Relaxed structures from a DFT study of interstitial Fe in Al2O3 (R-3c)

They can include metastable forms and reference structures, such as a clean host or a free molecule. Learned potentials proposed many of the starting structures, and made any amorphous part.

A periodic cell (Al76FeO114, charge +2), relaxed in r2SCAN:
191
Lattice="7.1392 9.6176 4.3319 11.8987 -1.3739 -4.3319 -4.7595 10.9915 -4.3319" pbc="T T T"
O 7.871 8.127 -7.579
O 5.492 9.74 -7.582
O 8.068 10.982 -7.579
Al 7.148 9.611 -6.733
Al 7.131 6.876 -6.263
Al 9.523 10.992 -6.256
Al 4.746 10.956 -6.233
O 8.764 4.186 -5.413
O 6.21 5.505 -5.417
O 10.958 5.489 -5.415
O 8.786 6.747 -5.414
O 4.03 6.756 -5.412
O 1.651 8.354 -5.415
O 6.407 8.36 -5.418
O 11.165 8.353 -5.416
O 3.832 9.606 -5.412
O 8.592 9.621 -5.417
O 1.654 10.88 -5.422
O 6.404 10.895 -5.426
O 11.168 10.879 -5.418
O 4.042 12.455 -5.365
O 8.788 12.48 -5.422
O 10.977 13.739 -5.415
O 6.23 13.761 -5.364
O 8.802 15.003 -5.412
Al 7.07 4.143 -4.578
Al 11.951 4.171 -4.578
Al 0.002 8.249 -4.577
Al 4.758 8.237 -4.568
Al 9.518 8.263 -4.576
Al 2.363 12.355 -4.556
Al 7.157 12.356 -4.556
Al 11.893 12.365 -4.577
Al 9.525 16.49 -4.567
Fe 9.519 2.748 -4.332
Al 11.967 1.353 -4.086
Al 4.742 5.505 -4.089
Al 9.503 5.566 -4.086
Al -2.379 9.624 -4.097
Al 2.377 9.612 -4.087
Al 7.137 9.613 -4.089
Al 11.892 9.615 -4.097
Al 9.525 13.74 -4.087
Al 11.899 17.841 -4.088
Al 4.759 13.74 -3.954
O 10.273 1.309 -3.251
O 7.895 2.814 -3.251
O 10.387 4.121 -3.251
O 8.061 8.237 -3.256
O -1.453 8.255 -3.252
O 5.488 9.502 -3.254
O 10.246 9.506 -3.252
O -1.65 11.105 -3.252
O 7.869 11.098 -3.252
O 12.615 11.101 -3.252
O 0.917 12.367 -3.252
O -1.657 13.631 -3.256
O 8.065 16.489 -3.253
O 8.08 0.006 -3.249
O 12.613 2.873 -3.249
O 5.689 4.114 -3.249
O 3.103 5.382 -3.247
O 7.864 5.365 -3.249
O 12.616 5.382 -3.249
O 0.725 6.981 -3.242
O 5.488 6.976 -3.248
O 10.252 6.992 -3.247
O 3.301 8.242 -3.246
O 12.823 8.249 -3.247
O 0.729 9.507 -3.249
O 3.102 11.099 -3.248
O 5.688 12.356 -3.227
O 10.44 12.365 -3.249
O 3.097 13.626 -3.227
O 7.875 13.624 -3.248
O 12.629 13.624 -3.242
O 5.493 15.236 -3.227
O 10.249 15.226 -3.246
O 15.013 15.21 -3.239
O 12.826 16.484 -3.247
O 10.252 17.751 -3.248
Al 4.75 2.744 -2.401
Al 14.289 2.748 -2.402
Al -2.366 6.905 -2.431
Al 2.381 6.874 -2.408
Al 7.133 6.879 -2.403
Al 11.899 6.88 -2.401
Al -0.004 10.99 -2.41
Al 4.754 10.973 -2.411
Al 9.522 10.988 -2.409
Al 14.24 10.985 -2.431
Al 2.366 15.127 -2.41
Al 7.158 15.118 -2.411
Al 11.894 15.112 -2.408
Al 9.514 19.226 -2.403
Al 9.519 2.748 -2.114
Al 4.758 -0.004 -1.924
Al 2.389 4.126 -1.931
Al 11.936 4.128 -1.9
Al 7.115 4.151 -1.9
Al 4.758 8.24 -1.923
Al 9.515 8.247 -1.925
Al 14.277 8.233 -1.931
Al 0.005 8.253 -1.93
Al 2.361 12.36 -1.921
Al 7.153 12.351 -1.922
Al 11.888 12.365 -1.93
Al -0.003 16.49 -1.923
Al 4.764 16.506 -1.922
Al 9.523 16.488 -1.923
O 4.036 1.488 -1.085
O 6.233 2.746 -1.094
O 1.45 2.756 -1.082
O 4.036 4.01 -1.085
O -0.756 4.056 -1.08
O 1.662 5.609 -1.085
O 6.403 5.618 -1.08
O 11.159 5.595 -1.094
O 15.931 5.607 -1.08
O 3.836 6.871 -1.08
O 8.595 6.866 -1.091
O 13.353 6.864 -1.086
O 1.645 8.128 -1.076
O 6.41 8.133 -1.083
O 11.169 8.126 -1.085
O 15.924 8.121 -1.085
O 4.027 9.725 -1.081
O 8.791 9.728 -1.086
O 13.561 9.731 -1.083
O 1.453 10.99 -1.079
O 6.217 10.984 -1.084
O 10.98 10.989 -1.084
O 15.79 10.993 -1.081
O 4.026 12.243 -1.105
O 13.564 12.241 -1.083
O 8.793 12.252 -1.079
O 11.176 13.848 -1.076
O 1.644 13.855 -1.084
O 6.422 13.852 -1.105
O 3.83 15.123 -1.105
O 8.601 15.112 -1.08
O 1.65 16.381 -1.08
O 6.417 16.38 -1.084
O 4.031 17.977 -1.079
O 6.217 19.237 -1.086
O 8.765 4.011 -1.032
Al 4.759 13.739 -0.377
Al 2.397 1.365 -0.244
Al 4.754 5.5 -0.235
Al 9.518 5.516 -0.224
Al 16.674 9.547 -0.246
Al 2.374 9.617 -0.243
Al 7.143 9.613 -0.245
Al 11.882 9.607 -0.244
Al 9.522 13.735 -0.243
Al 2.382 17.866 -0.243
Al 4.756 2.752 0.243
Al 2.396 6.88 0.243
Al 7.135 6.875 0.245
Al 11.904 6.87 0.243
Al 14.225 10.942 0.246
Al 4.76 10.972 0.224
Al 9.524 10.987 0.235
Al 2.362 15.122 0.224
Al 7.155 15.124 0.224
O 5.513 12.476 1.032
O 3.288 13.718 1.032
O 5.476 15.024 1.033
O 5.485 4.236 1.079
O 3.298 5.499 1.084
O 8.061 5.504 1.084
O 5.487 6.759 1.086
O 10.251 6.762 1.08
O 3.109 8.361 1.085
O 7.868 8.355 1.083
O 12.633 8.359 1.075
O 5.683 9.621 1.09
O 10.442 9.616 1.08
O 3.118 10.893 1.093
O 7.875 10.87 1.08
O 12.615 10.879 1.085
O 10.242 12.477 1.085
O 8.045 13.742 1.094
Al 4.763 8.24 1.924
Al 9.52 8.248 1.922
Al 7.163 12.336 1.901
Al 4.758 13.739 2.115
Al 7.145 9.609 2.402
O 8.791 9.511 3.248
O 6.414 11.122 3.249
O 6.217 8.251 3.256

A periodic cell (Al76FeO114, charge +4, atomic moments summing to 1.9 μB), relaxed in r2SCAN:
191
Lattice="7.1392 9.6176 4.3319 11.8987 -1.3739 -4.3319 -4.7595 10.9915 -4.3319" pbc="T T T"
O 7.875 8.123 -7.576
O 5.497 9.765 -7.575
O 8.067 10.98 -7.576
Al 7.155 9.607 -6.727
Al 7.124 6.879 -6.269
Al 9.525 10.995 -6.255
Al 4.725 10.916 -6.183
O 8.761 4.077 -5.382
O 6.212 5.507 -5.42
O 10.932 5.481 -5.408
O 8.782 6.722 -5.421
O 4.032 6.75 -5.408
O 11.158 8.35 -5.419
O 1.649 8.351 -5.416
O 6.404 8.364 -5.42
O 3.822 9.585 -5.403
O 8.586 9.623 -5.419
O 1.661 10.879 -5.43
O 6.397 10.913 -5.442
O 11.164 10.877 -5.424
O 4.047 12.438 -5.356
O 8.786 12.486 -5.43
O 10.981 13.739 -5.415
O 6.242 13.773 -5.356
O 8.826 15.005 -5.403
Al 7.019 4.152 -4.578
Al 11.986 4.211 -4.578
Al 4.759 8.225 -4.557
Al 0.005 8.255 -4.585
Al 9.515 8.276 -4.58
Al 11.886 12.363 -4.585
Al 9.535 16.495 -4.557
Al 2.358 12.348 -4.549
Al 7.165 12.355 -4.549
Fe 9.519 2.748 -4.332
Al 12.019 1.344 -4.086
Al 4.73 5.508 -4.084
Al 9.485 5.616 -4.086
Al -2.379 9.636 -4.107
Al 2.375 9.606 -4.079
Al 7.135 9.607 -4.085
Al 11.882 9.609 -4.107
Al 9.531 13.741 -4.079
Al 11.902 17.829 -4.084
Al 4.759 13.74 -3.897
O 8.106 0.015 -3.255
O 10.277 1.419 -3.282
O 7.989 2.756 -3.283
O 12.593 2.89 -3.255
O 10.291 4.069 -3.282
O 7.859 5.339 -3.255
O 8.063 8.225 -3.266
O -1.442 8.276 -3.26
O 5.487 9.499 -3.256
O 10.242 9.501 -3.256
O -1.653 11.111 -3.256
O 7.867 11.094 -3.257
O 12.592 11.1 -3.261
O 0.915 12.37 -3.257
O -1.667 13.636 -3.266
O 8.068 16.489 -3.256
O 5.708 4.097 -3.243
O 3.098 5.378 -3.245
O 12.592 5.373 -3.243
O 0.719 6.982 -3.233
O 5.487 6.968 -3.245
O 10.255 6.992 -3.244
O 3.301 8.238 -3.239
O 12.826 8.254 -3.244
O 0.731 9.51 -3.248
O 3.1 11.097 -3.249
O 5.691 12.352 -3.222
O 10.437 12.365 -3.248
O 3.092 13.626 -3.222
O 7.878 13.624 -3.249
O 12.631 13.618 -3.234
O 5.495 15.24 -3.221
O 10.253 15.227 -3.239
O 15.021 15.191 -3.223
O 12.832 16.481 -3.245
O 10.259 17.755 -3.245
Al -2.345 6.945 -2.481
Al 14.196 10.984 -2.481
Al 4.743 2.739 -2.394
Al 14.301 2.748 -2.397
Al 2.38 6.876 -2.409
Al 7.128 6.889 -2.397
Al 11.899 6.888 -2.394
Al -0.007 10.993 -2.416
Al 4.753 10.965 -2.411
Al 9.52 10.984 -2.416
Al 2.36 15.132 -2.41
Al 7.165 15.121 -2.411
Al 11.893 15.11 -2.409
Al 9.508 19.216 -2.397
Al 9.519 2.748 -2.035
Al 4.759 -0.007 -1.923
Al 2.396 4.131 -1.937
Al 11.981 4.129 -1.851
Al 7.092 4.19 -1.851
Al 4.754 8.239 -1.916
Al 9.513 8.247 -1.923
Al 14.278 8.225 -1.937
Al 0.011 8.263 -1.935
Al 7.159 12.346 -1.921
Al 2.354 12.357 -1.921
Al 11.876 12.365 -1.935
Al -0.001 16.494 -1.916
Al 4.766 16.514 -1.921
Al 9.526 16.485 -1.916
O 4.041 1.492 -1.087
O 6.253 2.743 -1.109
O 1.431 2.773 -1.089
O 4.042 4.011 -1.087
O 1.664 5.607 -1.087
O 6.39 5.637 -1.071
O 11.148 5.579 -1.109
O 15.936 5.612 -1.076
O 3.83 6.872 -1.076
O 8.591 6.861 -1.098
O 13.351 6.859 -1.087
O 1.636 8.121 -1.065
O 6.408 8.136 -1.084
O 11.17 8.12 -1.087
O 15.922 8.121 -1.087
O 4.023 9.725 -1.075
O 8.795 9.726 -1.092
O 13.585 9.739 -1.089
O 1.45 10.989 -1.076
O 6.219 10.981 -1.083
O 10.987 10.984 -1.087
O 4.024 12.238 -1.11
O 8.795 12.249 -1.076
O 13.584 12.223 -1.077
O 11.187 13.843 -1.066
O 1.641 13.854 -1.083
O 6.427 13.853 -1.11
O 3.827 15.126 -1.11
O 8.604 15.108 -1.075
O 1.651 16.384 -1.075
O 6.419 16.382 -1.083
O 4.032 17.98 -1.076
O 6.218 19.241 -1.092
O 8.748 4.015 -1.024
O -0.85 4.114 -1.05
O 15.886 11.045 -1.05
Al 4.759 13.739 -0.435
Al 7.147 9.608 -0.252
Al 2.409 1.362 -0.248
Al 4.744 5.506 -0.225
Al 9.514 5.523 -0.217
Al 16.692 9.498 -0.246
Al 2.369 9.616 -0.248
Al 11.873 9.598 -0.248
Al 9.526 13.731 -0.248
Al 2.384 17.871 -0.248
Al 4.753 2.756 0.248
Al 2.406 6.889 0.248
Al 11.909 6.871 0.248
Al 14.191 10.902 0.246
Al 4.764 10.964 0.217
Al 9.534 10.982 0.225
Al 2.354 15.123 0.217
Al 7.161 15.131 0.217
Al 7.131 6.879 0.253
O 5.53 12.472 1.024
O 3.277 13.705 1.024
O 5.471 15.041 1.024
O 5.483 4.238 1.076
O 3.291 5.503 1.087
O 8.06 5.506 1.083
O 5.484 6.761 1.093
O 10.255 6.762 1.076
O 3.109 8.367 1.087
O 7.871 8.352 1.084
O 12.642 8.365 1.066
O 5.688 9.626 1.099
O 10.448 9.615 1.076
O 3.131 10.908 1.11
O 7.889 10.85 1.071
O 12.615 10.881 1.088
O 10.236 12.476 1.088
O 8.026 13.744 1.109
Al 4.765 8.24 1.923
Al 9.524 8.248 1.916
Al 7.187 12.298 1.851
Al 4.76 13.739 2.035
Al 7.151 9.598 2.398
O 8.791 9.519 3.245
O 6.216 8.262 3.266
O 6.42 11.149 3.255

A periodic cell (Al76FeO114, atomic moments summing to 2 μB), relaxed in r2SCAN:
191
Lattice="7.1392 9.6176 4.3319 11.8987 -1.3739 -4.3319 -4.7595 10.9915 -4.3319" pbc="T T T"
O 7.869 8.133 -7.584
O 5.489 9.683 -7.576
O 8.083 10.98 -7.583
Al 7.144 9.614 -6.74
Al 7.135 6.872 -6.256
Al 4.767 10.962 -6.255
Al 9.522 10.993 -6.26
O 8.704 4.353 -5.472
O 6.196 5.507 -5.413
O 10.974 5.505 -5.423
O 4.023 6.763 -5.413
O 8.79 6.802 -5.419
O 1.65 8.355 -5.414
O 6.411 8.354 -5.411
O 11.173 8.361 -5.418
O 3.836 9.611 -5.41
O 8.599 9.626 -5.414
O 1.652 10.879 -5.415
O 6.414 10.869 -5.397
O 11.17 10.88 -5.417
O 4.038 12.462 -5.382
O 8.79 12.478 -5.416
O 10.977 13.738 -5.414
O 6.224 13.753 -5.382
O 8.796 15.004 -5.41
Al 7.103 4.129 -4.571
Al 11.923 4.149 -4.571
Al 0 8.246 -4.574
Al 4.76 8.242 -4.57
Al 9.522 8.263 -4.573
Al 2.37 12.36 -4.567
Al 7.148 12.36 -4.567
Al 11.897 12.364 -4.573
Al 9.52 16.488 -4.571
Fe 9.529 2.753 -4.328
Al 11.935 1.367 -4.093
Al 4.744 5.509 -4.091
Al 9.508 5.531 -4.092
Al -2.38 9.618 -4.094
Al 2.38 9.615 -4.09
Al 7.139 9.616 -4.091
Al 11.898 9.616 -4.094
Al 9.521 13.741 -4.09
Al 11.896 17.841 -4.091
Al 4.76 13.739 -4.01
O 10.248 7.006 -3.251
O -1.456 8.249 -3.254
O 12.82 8.243 -3.252
O 0.73 9.505 -3.25
O 10.248 9.515 -3.251
O -1.643 11.098 -3.252
O 12.621 11.101 -3.254
O 10.441 12.367 -3.25
O 15.004 15.235 -3.266
O 8.064 -0.01 -3.241
O 10.333 1.136 -3.195
O 7.721 2.847 -3.195
O 12.635 2.867 -3.241
O 5.643 4.144 -3.244
O 10.506 4.261 -3.191
O 3.103 5.39 -3.25
O 7.858 5.387 -3.241
O 12.667 5.408 -3.244
O 0.728 6.982 -3.248
O 5.485 6.987 -3.246
O 3.302 8.244 -3.246
O 8.058 8.25 -3.245
O 5.488 9.506 -3.248
O 3.106 11.1 -3.248
O 7.869 11.103 -3.248
O 0.923 12.365 -3.248
O 5.685 12.361 -3.234
O -1.644 13.628 -3.245
O 3.103 13.627 -3.234
O 7.871 13.627 -3.248
O 12.627 13.627 -3.248
O 5.491 15.23 -3.234
O 10.247 15.224 -3.247
O 8.062 16.487 -3.248
O 12.819 16.479 -3.25
O 10.244 17.743 -3.247
Al 4.755 2.745 -2.408
Al 14.284 2.749 -2.405
Al -2.387 6.896 -2.409
Al 2.38 6.873 -2.404
Al 7.136 6.875 -2.405
Al 11.9 6.875 -2.408
Al 0.001 10.99 -2.407
Al 4.757 10.981 -2.406
Al 9.52 10.993 -2.407
Al 14.257 10.971 -2.409
Al 2.372 15.121 -2.406
Al 7.15 15.116 -2.407
Al 11.895 15.111 -2.404
Al 9.517 19.23 -2.406
Al 9.516 2.747 -2.204
Al 4.76 -0.004 -1.928
Al 2.385 4.124 -1.924
Al 7.111 4.13 -1.923
Al 11.919 4.142 -1.923
Al 0.003 8.248 -1.927
Al 4.762 8.244 -1.925
Al 9.516 8.245 -1.928
Al 14.279 8.238 -1.924
Al 2.369 12.362 -1.925
Al 7.147 12.358 -1.925
Al 11.893 12.365 -1.927
Al -0.001 16.485 -1.924
Al 4.762 16.498 -1.925
Al 9.518 16.489 -1.925
O 4.037 1.479 -1.082
O 1.498 2.725 -1.088
O 6.207 2.75 -1.066
O -0.578 4.022 -1.14
O 4.03 4.011 -1.08
O 1.672 5.62 -1.081
O 6.406 5.612 -1.078
O 11.178 5.616 -1.064
O 15.93 5.598 -1.08
O 3.845 6.874 -1.081
O 8.596 6.869 -1.084
O 13.358 6.87 -1.08
O 1.655 8.138 -1.087
O 6.412 8.133 -1.082
O 11.162 8.13 -1.083
O 15.93 8.109 -1.081
O 4.032 9.729 -1.084
O 8.79 9.729 -1.086
O 13.512 9.707 -1.088
O 15.674 10.861 -1.137
O 1.457 10.992 -1.084
O 6.219 10.988 -1.084
O 10.97 10.991 -1.086
O 4.028 12.249 -1.098
O 13.542 12.247 -1.092
O 8.79 12.253 -1.085
O 1.648 13.852 -1.084
O 6.416 13.851 -1.098
O 11.163 13.851 -1.087
O 3.834 15.118 -1.098
O 8.597 15.114 -1.085
O 1.651 16.375 -1.084
O 6.413 16.378 -1.084
O 4.032 17.973 -1.084
O 6.218 19.234 -1.085
O 8.773 4.01 -1.049
Al 4.76 13.739 -0.319
Al 2.396 1.361 -0.241
Al 4.758 5.496 -0.238
Al 9.519 5.506 -0.235
Al 2.378 9.617 -0.241
Al 7.142 9.616 -0.242
Al 11.88 9.61 -0.241
Al 16.671 9.583 -0.239
Al 9.52 13.738 -0.241
Al 2.38 17.863 -0.241
Al 4.758 2.749 0.241
Al 2.399 6.877 0.241
Al 7.137 6.871 0.241
Al 11.9 6.87 0.241
Al 4.76 10.981 0.235
Al 9.521 10.991 0.238
Al 14.254 10.964 0.239
Al 2.371 15.119 0.236
Al 7.148 15.118 0.235
O 3.293 13.725 1.05
O 5.489 4.234 1.084
O 3.309 5.496 1.086
O 8.06 5.499 1.084
O 5.49 6.758 1.085
O 10.247 6.758 1.084
O 12.624 8.349 1.087
O 3.118 8.358 1.082
O 7.868 8.354 1.081
O 5.683 9.618 1.083
O 10.433 9.613 1.081
O 3.102 10.872 1.066
O 7.873 10.876 1.077
O 12.607 10.868 1.081
O 5.504 12.477 1.05
O 10.249 12.476 1.079
O 8.073 13.737 1.065
O 5.48 15.015 1.05
Al 4.764 8.242 1.928
Al 9.517 8.244 1.925
Al 7.167 12.358 1.922
Al 4.756 13.737 2.208
Al 7.143 9.613 2.405
O 6.221 8.238 3.244
O 8.794 9.5 3.246
O 6.421 11.1 3.239

A periodic cell (Al76FeO114, charge -2, atomic moments summing to 2 μB), relaxed in r2SCAN:
191
Lattice="7.1392 9.6176 4.3319 11.8987 -1.3739 -4.3319 -4.7595 10.9915 -4.3319" pbc="T T T"
O 7.869 8.109 -7.571
O 8.07 10.931 -7.553
O 5.521 9.736 -7.547
Al 7.137 9.547 -6.643
O 6.192 12.272 -6.412
Al 7.14 6.815 -6.259
Al 9.506 10.97 -6.258
Al 4.814 11.002 -6.244
O 8.77 4.231 -5.448
O 6.198 5.461 -5.428
O 10.976 5.511 -5.422
O 8.798 6.743 -5.416
O 4.024 6.754 -5.411
O 6.424 8.214 -5.387
O 11.18 8.35 -5.418
O 1.648 8.352 -5.411
O 3.836 9.608 -5.399
O 8.636 9.57 -5.399
O 1.637 10.88 -5.396
O 11.159 10.876 -5.423
O 8.773 12.468 -5.412
O 10.966 13.739 -5.421
O 8.818 15.025 -5.402
O 4.018 12.484 -5.324
O 6.387 10.552 -5.198
O 6.248 14.073 -5.129
Al 7.02 12.313 -4.758
Al 7.102 4.095 -4.582
Al 11.906 4.092 -4.593
Al -0.002 8.246 -4.571
Al 4.776 8.236 -4.569
Al 9.536 8.225 -4.571
Al 2.367 12.366 -4.564
Al 11.876 12.367 -4.581
Al 9.533 16.501 -4.561
Fe 9.699 2.41 -4.24
Al 4.74 5.493 -4.093
Al 9.522 5.505 -4.089
Al -2.387 9.632 -4.09
Al 2.387 9.61 -4.092
Al 11.889 9.615 -4.103
Al 9.476 13.73 -4.085
Al 11.908 17.9 -4.087
Al 7.164 9.558 -3.979
Al 4.755 13.788 -3.965
Al 11.698 1.355 -3.681
O 7.738 2.882 -3.287
O 3.1 5.387 -3.25
O 7.867 5.38 -3.259
O 10.257 6.996 -3.251
O -1.46 8.256 -3.252
O 12.819 8.255 -3.256
O -1.644 11.099 -3.254
O 12.603 11.102 -3.273
O 5.679 12.349 -3.269
O 0.912 12.367 -3.25
O 10.434 12.363 -3.259
O 12.609 13.633 -3.266
O 14.998 15.216 -3.254
O 12.81 16.482 -3.263
O 8.029 -0.034 -3.225
O 12.666 2.924 -3.229
O 5.637 4.138 -3.247
O 10.494 4.228 -3.214
O 12.659 5.433 -3.234
O 0.72 6.975 -3.244
O 5.478 6.953 -3.233
O 3.29 8.227 -3.246
O 8.078 8.2 -3.22
O 5.478 9.442 -3.181
O 0.732 9.5 -3.248
O 10.252 9.5 -3.249
O 3.095 11.095 -3.238
O 7.886 11.074 -3.218
O -1.663 13.627 -3.245
O 3.086 13.64 -3.219
O 7.888 13.633 -3.207
O 10.241 15.224 -3.248
O 5.447 15.283 -3.159
O 8.058 16.497 -3.249
O 10.254 17.747 -3.242
Al 4.752 2.748 -2.413
Al 14.284 2.753 -2.402
Al 7.13 6.835 -2.397
Al -2.372 6.88 -2.413
Al 2.375 6.861 -2.404
Al 11.908 6.9 -2.403
Al -0.008 10.988 -2.416
Al 4.757 10.972 -2.416
Al 9.521 10.984 -2.406
Al 14.234 10.99 -2.442
Al 2.357 15.132 -2.409
Al 7.144 15.117 -2.407
Al 11.884 15.115 -2.413
Al 9.522 19.236 -2.394
Al 9.699 2.693 -2.118
Al 7.164 12.359 -1.986
Al 4.755 0.008 -1.921
Al 2.362 4.113 -1.931
Al 7.148 4.094 -1.949
Al 11.939 4.207 -1.9
Al 0.005 8.239 -1.926
Al 4.754 8.23 -1.916
Al 9.524 8.234 -1.917
Al 14.293 8.257 -1.919
Al 2.36 12.366 -1.929
Al 11.876 12.372 -1.935
Al -0.015 16.497 -1.927
Al 4.754 16.51 -1.907
Al 9.518 16.487 -1.923
O -0.701 4.206 -1.374
O 15.631 10.934 -1.255
O 4.012 1.487 -1.08
O 6.203 2.743 -1.078
O 1.462 2.761 -1.106
O 4.021 4.011 -1.083
O 1.668 5.622 -1.081
O 6.411 5.589 -1.083
O 15.93 5.617 -1.084
O 11.175 5.682 -1.069
O 3.84 6.869 -1.073
O 8.6 6.859 -1.077
O 13.37 6.89 -1.071
O 1.654 8.138 -1.087
O 6.419 8.113 -1.082
O 15.946 8.143 -1.084
O 11.17 8.156 -1.08
O 4.017 9.725 -1.087
O 8.794 9.71 -1.087
O 13.515 9.715 -1.093
O 1.447 10.993 -1.091
O 6.211 10.989 -1.111
O 10.97 10.992 -1.092
O 8.798 12.246 -1.093
O 4.019 12.252 -1.12
O 13.509 12.251 -1.12
O 6.407 13.849 -1.121
O 1.622 13.854 -1.093
O 11.146 13.853 -1.096
O 3.803 15.125 -1.107
O 8.594 15.127 -1.08
O 1.635 16.382 -1.085
O 6.417 16.394 -1.081
O 4.024 17.977 -1.073
O 6.217 19.237 -1.081
O 8.763 4.021 -1.046
Al 7.138 9.626 -0.257
Al 16.74 9.69 -0.321
Al 4.754 13.743 -0.336
Al 2.317 1.405 -0.25
Al 4.758 5.487 -0.244
Al 9.521 5.505 -0.226
Al 2.376 9.62 -0.241
Al 11.893 9.629 -0.234
Al 9.502 13.733 -0.243
Al 2.368 17.87 -0.235
Al 4.735 2.741 0.231
Al 2.383 6.875 0.244
Al 7.134 6.869 0.237
Al 11.898 6.889 0.246
Al 4.76 10.985 0.223
Al 9.511 10.998 0.233
Al 14.299 10.955 0.243
Al 2.356 15.12 0.22
Al 7.138 15.103 0.236
O 5.671 9.581 1.022
O 3.089 10.873 1.044
O 7.876 10.872 1.041
O 5.481 12.486 1.008
O 3.268 13.741 1.012
O 8.078 13.729 1.039
O 5.431 15.05 0.969
O 5.475 4.23 1.078
O 3.31 5.502 1.086
O 8.042 5.515 1.09
O 5.486 6.755 1.081
O 10.243 6.78 1.089
O 7.876 8.344 1.078
O 3.11 8.359 1.085
O 12.617 8.353 1.099
O 10.437 9.624 1.082
O 12.616 10.873 1.08
O 10.256 12.474 1.069
Al 4.761 8.249 1.924
Al 9.525 8.255 1.928
Al 7.14 12.356 1.998
Al 4.743 13.757 2.188
Al 7.157 9.587 2.359
O 6.417 11.012 3.082
O 6.221 8.234 3.236
O 8.795 9.496 3.24
